Relaxed structures: FePtPdNi

Biaxial strain was applied to FePtPdNi in the (010) plane. Positive strain is tensile. Indices refer to the conventional cell of the ordered crystal (Pmmm). On the tetragonal axes of the simpler crystal in which Fe and Ni aren't told apart, (010) is of the type {100}. The atoms and the rest of the lattice relaxed, so that the only stress is the imposed one.

FePtPdNi (Pmmm), +1.2% biaxial strain in the (010) plane, spin-polarized, relaxed in PBE (VASP):
{"group": "Pmmm", "cell": {"a": 3.711, "b": 3.793, "c": 3.917}, "sites": [["Fe", "1a", 0, 0, 0], ["Ni", "1g", 0, 0.5, 0.5], ["Pd", "1d", 0.5, 0, 0.5], ["Pt", "1f", 0.5, 0.5, 0]]}

FePtPdNi (Pmmm), +2.4% biaxial strain in the (010) plane, spin-polarized, relaxed in PBE (VASP):
{"group": "Pmmm", "cell": {"a": 3.739, "b": 3.755, "c": 3.964}, "sites": [["Fe", "1a", 0, 0, 0], ["Ni", "1d", 0.5, 0, 0.5], ["Pd", "1g", 0, 0.5, 0.5], ["Pt", "1f", 0.5, 0.5, 0]]}

FePtPdNi (Pmmm), +2.4% biaxial strain in the (010) plane, other dimensions held, spin-polarized, relaxed in PBE (VASP):
{"group": "Pmmm", "cell": {"a": 3.755, "b": 3.845, "c": 3.964}, "sites": [["Fe", "1a", 0, 0, 0], ["Ni", "1g", 0, 0.5, 0.5], ["Pd", "1d", 0.5, 0, 0.5], ["Pt", "1f", 0.5, 0.5, 0]]}
